Computed properties of Ba4GeTeIBr (P2/m)

This crystal was derived from Ba4GeTeI2 (P2/m) by replacing 50% of the I by Br in an ordered pattern.

Method
We optimised the atoms and lattice with plane-wave r2SCAN in VASP, keeping the symmetry. We then ran the hybrid HSE06 (PySCF) on the result. For comparison we relaxed it with PBEsol (VASP) and the machine-learned potential SevenNet-l3i5.

Computing times, on virtual CPUs of a shared Intel Xeon server
Method | k-points | One run
r2SCAN (VASP) | 3×5×3 | not given
r2SCAN (GPAW) | 3×5×3 | 5.5 min on 2 CPUs
PBEsol (VASP) | 3×5×3 | not given
SCAN (GPAW) | 3×5×3 | 4.5 min on 2 CPUs
HSE06 (PySCF) | 2×3×2 | not given
HSEsol (VASP) | 2×3×2 | not given
SevenNet-l3i5 | n/a | under 1 s on 1 CPU
One run is the wall time to compute the 8-atom cell from scratch, at fixed geometry with those k-points, plus any analysis of its bands, orbitals and charges, which differs between methods.

Spin-orbit coupling is left out of the properties listed below, though the crystal holds I and Te. The formation energy's elemental references include the Br2 molecule and the I2 molecule.

Structure
The crystal is monoclinic (P2/m). Its primitive cell in extended XYZ format, in Å:
8
Lattice="8.6677 0 0.0334 0 4.9411 0 -2.8301 0 8.0025" pbc="T T T"
Ge 0 0 0
Te 4.334 2.471 0.017
Br -1.415 2.471 4.001
I 2.919 0 4.018
Ba -0.162 0 6.22
Ba 6 0 1.816
Ba 1.283 2.471 1.756
Ba 4.555 2.471 6.28

Stability
At 0 K, SevenNet-l3i5 finds a vibration that is very soft or unstable. Its r2SCAN energy of mixing from Ba4GeTeI2 and Ba4GeTeBr2 in the P2/m structure is −7 meV/atom.

Properties
Property | Method and value
Band gap (eV) | r2SCAN gives 0.21, HSE06 gives 0.65, PBEsol gives 0.00
Formation energy (eV/atom) | r2SCAN gives −1.725, PBEsol gives −1.497, SevenNet-l3i5 gives −1.489
Volume per atom (Å³) | r2SCAN gives 42.90, PBEsol gives 40.42, SevenNet-l3i5 gives 43.55
Bulk modulus (GPa) | r2SCAN gives 22, PBEsol gives 22, SevenNet-l3i5 gives 19
Shear modulus (GPa) | r2SCAN gives 13, PBEsol gives 13, SevenNet-l3i5 gives 9
Debye temperature from elasticity (K) | r2SCAN gives 161, PBEsol gives 157, SevenNet-l3i5 gives 130

The r2SCAN gap is so narrow that the bands may be crossed or inverted.